Computed properties of LiZnB2 (P-6m2)

The starting structure is that of LiB (P6_3/mmc), with half of the Li replaced by Zn in one ordered arrangement.

The geometry is from PBE (VASP, 520 eV cutoff) under symmetry constraints. Values from the machine-learned potential SevenNet-l3i5 follow a separate relaxation.

Computing times, on virtual CPUs of a shared server
Method | k-points | One run
PBE (VASP) | 12×12×13 | not given
r2SCAN (GPAW) | 12×12×13 | 1.7 min on 2 CPUs
SevenNet-l3i5 | n/a | under 1 s on 1 CPU
One run is the wall time to compute the 4-atom cell from scratch, at fixed geometry with those k-points, plus any analysis of its bands, orbitals and charges, which differs between methods.

A machine-learned potential finds that this structure, once disturbed, distorts and gains at least 48 meV per atom. The density of states is a broadened average over interpolated bands, and can be 20% or more from the value at the Fermi level itself. The Fermi velocity is from interpolated bands, which at times puts it 10 to 20% too low.

data_LiZnB2
_symmetry_space_group_name_H-M 'P-6m2'
_symmetry_Int_Tables_number 187
_cell_length_a 3.872
_cell_length_b 3.872
_cell_length_c 3.216
_cell_angle_alpha 90
_cell_angle_beta 90
_cell_angle_gamma 120
loop_
_atom_site_label
_atom_site_fract_x
_atom_site_fract_y
_atom_site_fract_z
Li1 0.3333 0.6667 0.5
B1 0.6667 0.3333 0
B2 0.6667 0.3333 0.5
Zn1 0 0 0

At 0 K, PBE finds it unstable, with imaginary vibration at the zone centre (down to 151i cm⁻¹). In PBE it is unstable against its elements.

Property | PBE | SevenNet-l3i5
Formation energy (eV/atom) | 0.121 | 0.074
Volume per atom (Å³) | 10.44 | 10.28
Density of states at E_F (states/eV per atom) | 0.15 | n/a
Highest phonon at Γ (cm⁻¹) | 1291 | 1590
Mean Fermi velocity (10⁵ m/s) | 10.4 | n/a

It has no band gap in PBE.